Relaxed structures: ScAlO3

The amount of Zr in ScAlO3 was varied, by putting it in place of one Sc atom in cells of 40 and 20 atoms. In each cell the atoms and the lattice relaxed.

Zr substituting for Sc in ScAlO3 (R3c), 12.5% Zr, spin-polarized, relaxed in r2SCAN (VASP):
{"group": "R3", "cell": {"a": 10.181, "c": 13.144}, "sites": [["Al", "3a", 0, 0, 0.1488], ["Al", "3a", 0, 0, 0.6479], ["Al", "9b", 0.0031, 0.502, 0.1491], ["Al", "9b", 0.1671, 0.3351, 0.9831], ["O", "9b", 0.0315, 0.859, 0.5782], ["O", "9b", 0.0331, 0.3594, 0.5777], ["O", "9b", 0.0332, 0.1728, 0.0766], ["O", "9b", 0.0337, 0.6737, 0.0782], ["O", "9b", 0.137, 0.6733, 0.5783], ["O", "9b", 0.1413, 0.4681, 0.0777], ["O", "9b", 0.1595, 0.1334, 0.2444], ["O", "9b", 0.1596, 0.0276, 0.746], ["Sc", "3a", 0, 0, 0.366], ["Sc", "9b", 0.0008, 0.5009, 0.3666], ["Sc", "9b", 0.001, 0.5006, 0.8664], ["Zr", "3a", 0, 0, 0.8705]]}

Zr substituting for Sc in ScAlO3 (R3c), 12.5% Zr, spin-polarized, relaxed in PBEsol (Quantum ESPRESSO):
{"group": "R3", "cell": {"a": 10.162, "c": 13.187}, "sites": [["Al", "3a", 0, 0, 0.1484], ["Al", "3a", 0, 0, 0.6476], ["Al", "9b", 0.0035, 0.5023, 0.1489], ["Al", "9b", 0.167, 0.3352, 0.9831], ["O", "9b", 0.0298, 0.8565, 0.5788], ["O", "9b", 0.0319, 0.3572, 0.5782], ["O", "9b", 0.032, 0.1738, 0.0773], ["O", "9b", 0.032, 0.6744, 0.0787], ["O", "9b", 0.1393, 0.6736, 0.5785], ["O", "9b", 0.1438, 0.4699, 0.0782], ["O", "9b", 0.1589, 0.1348, 0.2448], ["O", "9b", 0.1591, 0.0255, 0.7466], ["Sc", "3a", 0, 0, 0.3645], ["Sc", "9b", 0.0006, 0.5007, 0.3652], ["Sc", "9b", 0.0014, 0.5007, 0.8652], ["Zr", "3a", 0, 0, 0.8686]]}

Zr substituting for Sc in ScAlO3 (R3c), 25% Zr, spin-polarized, relaxed in r2SCAN (VASP):
20
Lattice="-2.5527 -4.4213 0 -2.5527 4.4213 0 0 -2.9476 -8.7618" pbc="T T T"
Al -2.553 -4.421 -8.509
O -3.103 -2.889 -7.594
O -1.052 -1.242 -7.594
O -3.504 -0.29 -7.594
Sc -2.553 1.474 -7.004
Al -2.553 -1.474 -6.346
O -1.496 -2.695 -5.396
O -4.138 -1.778 -5.396
O -2.024 0.052 -5.396
Sc -2.553 -4.421 -4.825
Al -2.553 1.474 -4.176
O -3.527 -3.284 -3.214
O -0.497 -1.412 -3.214
O -3.634 0.275 -3.214
Zr -2.553 -1.474 -2.681
Al -2.553 -4.421 -1.947
O -2.016 -2.883 -1.031
O -4.041 -1.234 -1.031
O -1.601 -0.304 -1.031
Sc -2.553 1.474 -0.426

Zr substituting for Sc in ScAlO3 (R3c), 25% Zr, spin-polarized, relaxed in PBEsol (Quantum ESPRESSO):
20
Lattice="-2.5476 -4.4126 0 -2.5476 4.4126 0 0 -2.9417 -8.8035" pbc="T T T"
Al -2.548 -4.413 -8.542
O -3.117 -2.877 -7.638
O -1.045 -1.261 -7.638
O -3.481 -0.274 -7.638
Sc -2.548 1.471 -7.021
Al -2.548 -1.471 -6.372
O -1.497 -2.713 -5.432
O -4.149 -1.76 -5.432
O -1.997 0.06 -5.432
Sc -2.548 -4.413 -4.83
Al -2.548 1.471 -4.204
O -3.503 -3.259 -3.237
O -0.521 -1.404 -3.237
O -3.619 0.251 -3.237
Zr -2.548 -1.471 -2.66
Al -2.548 -4.413 -1.953
O -1.992 -2.871 -1.044
O -4.038 -1.251 -1.044
O -1.612 -0.29 -1.044
Sc -2.548 1.471 -0.404
